Relaxed structures: GaVO4

In GaVO4, every Ga atom was replaced by Al or In. Each began in the structure of GaVO4, and the atoms and the lattice relaxed within its symmetry.

GaVO4 (Cmmm), unstable to distortion according to a learned potential, relaxed in r2SCAN (our DFT code):
{"group": "Cmmm", "cell": {"a": 6.27, "b": 6.564, "c": 2.859}, "sites": [["Ga", "2a", 0, 0, 0], ["O", "4h", 0.2046, 0, 0.5], ["O", "4i", 0, 0.3135, 0], ["V", "2c", 0, 0.5, 0.5]]}

GaVO4 (Cmmm), unstable to distortion according to a learned potential, relaxed in rSCAN (VASP):
{"group": "Cmmm", "cell": {"a": 6.275, "b": 6.561, "c": 2.864}, "sites": [["Ga", "2a", 0, 0, 0], ["O", "4h", 0.205, 0, 0.5], ["O", "4i", 0, 0.3134, 0], ["V", "2c", 0, 0.5, 0.5]]}

GaVO4 (Cmmm), unstable to distortion according to a learned potential, relaxed in PW91 (SIESTA):
{"group": "Cmmm", "cell": {"a": 6.366, "b": 6.702, "c": 2.891}, "sites": [["Ga", "2a", 0, 0, 0], ["O", "4h", 0.2052, 0, 0.5], ["O", "4i", 0, 0.3164, 0], ["V", "2c", 0, 0.5, 0.5]]}

AlVO4 (Cmmm), unstable to distortion according to a learned potential, relaxed in r2SCAN (our DFT code):
{"group": "Cmmm", "cell": {"a": 6.16, "b": 6.407, "c": 2.81}, "sites": [["Al", "2a", 0, 0, 0], ["O", "4h", 0.1994, 0, 0.5], ["O", "4i", 0, 0.3064, 0], ["V", "2c", 0, 0.5, 0.5]]}

AlVO4 (Cmmm), unstable to distortion according to a learned potential, relaxed in PBEsol (VASP):
{"group": "Cmmm", "cell": {"a": 6.182, "b": 6.424, "c": 2.807}, "sites": [["Al", "2a", 0, 0, 0], ["O", "4h", 0.1993, 0, 0.5], ["O", "4i", 0, 0.3057, 0], ["V", "2c", 0, 0.5, 0.5]]}

AlVO4 (Cmmm), unstable to distortion according to a learned potential, relaxed in rSCAN (VASP):
{"group": "Cmmm", "cell": {"a": 6.152, "b": 6.389, "c": 2.811}, "sites": [["Al", "2a", 0, 0, 0], ["O", "4h", 0.1991, 0, 0.5], ["O", "4i", 0, 0.3058, 0], ["V", "2c", 0, 0.5, 0.5]]}

AlVO4 (Cmmm), unstable to distortion according to a learned potential, relaxed in PW91 (SIESTA):
{"group": "Cmmm", "cell": {"a": 6.228, "b": 6.49, "c": 2.837}, "sites": [["Al", "2a", 0, 0, 0], ["O", "4h", 0.1992, 0, 0.5], ["O", "4i", 0, 0.3075, 0], ["V", "2c", 0, 0.5, 0.5]]}

InVO4 (Cmmm), unstable to distortion according to a learned potential, relaxed in r2SCAN (our DFT code):
{"group": "Cmmm", "cell": {"a": 6.58, "b": 6.821, "c": 3.002}, "sites": [["In", "2a", 0, 0, 0], ["O", "4h", 0.2226, 0, 0.5], ["O", "4i", 0, 0.3233, 0], ["V", "2c", 0, 0.5, 0.5]]}

InVO4 (Cmmm), unstable to distortion according to a learned potential, relaxed in rSCAN (VASP):
{"group": "Cmmm", "cell": {"a": 6.579, "b": 6.815, "c": 3.004}, "sites": [["In", "2a", 0, 0, 0], ["O", "4h", 0.2226, 0, 0.5], ["O", "4i", 0, 0.3233, 0], ["V", "2c", 0, 0.5, 0.5]]}

InVO4 (Cmmm), unstable to distortion according to a learned potential, relaxed in PW91 (SIESTA):
{"group": "Cmmm", "cell": {"a": 6.677, "b": 6.941, "c": 3.04}, "sites": [["In", "2a", 0, 0, 0], ["O", "4h", 0.2231, 0, 0.5], ["O", "4i", 0, 0.3257, 0], ["V", "2c", 0, 0.5, 0.5]]}

AlVO4 (Cmmm), held on the lattice of GaVO4, relaxed in r2SCAN (our DFT code):
{"group": "Cmmm", "cell": {"a": 6.27, "b": 6.564, "c": 2.859}, "sites": [["Al", "2a", 0, 0, 0], ["O", "4h", 0.1984, 0, 0.5], ["O", "4i", 0, 0.3108, 0], ["V", "2c", 0, 0.5, 0.5]]}

AlVO4 (Cmmm), held on the lattice of GaVO4, relaxed in PBE (ABINIT):
{"group": "Cmmm", "cell": {"a": 6.348, "b": 6.699, "c": 2.878}, "sites": [["Al", "2a", 0, 0, 0], ["O", "4h", 0.1975, 0, 0.5], ["O", "4i", 0, 0.3135, 0], ["V", "2c", 0, 0.5, 0.5]]}

AlVO4 (Cmmm), held on the lattice of GaVO4, relaxed in PBEsol (VASP):
{"group": "Cmmm", "cell": {"a": 6.295, "b": 6.591, "c": 2.857}, "sites": [["Al", "2a", 0, 0, 0], ["O", "4h", 0.1983, 0, 0.5], ["O", "4i", 0, 0.3105, 0], ["V", "2c", 0, 0.5, 0.5]]}

AlVO4 (Cmmm), held on the lattice of GaVO4, relaxed in rSCAN (VASP):
{"group": "Cmmm", "cell": {"a": 6.275, "b": 6.561, "c": 2.864}, "sites": [["Al", "2a", 0, 0, 0], ["O", "4h", 0.1981, 0, 0.5], ["O", "4i", 0, 0.3106, 0], ["V", "2c", 0, 0.5, 0.5]]}

AlVO4 (Cmmm), held on the lattice of GaVO4, relaxed in PW91 (SIESTA):
{"group": "Cmmm", "cell": {"a": 6.366, "b": 6.705, "c": 2.891}, "sites": [["Al", "2a", 0, 0, 0], ["O", "4h", 0.198, 0, 0.5], ["O", "4i", 0, 0.3134, 0], ["V", "2c", 0, 0.5, 0.5]]}
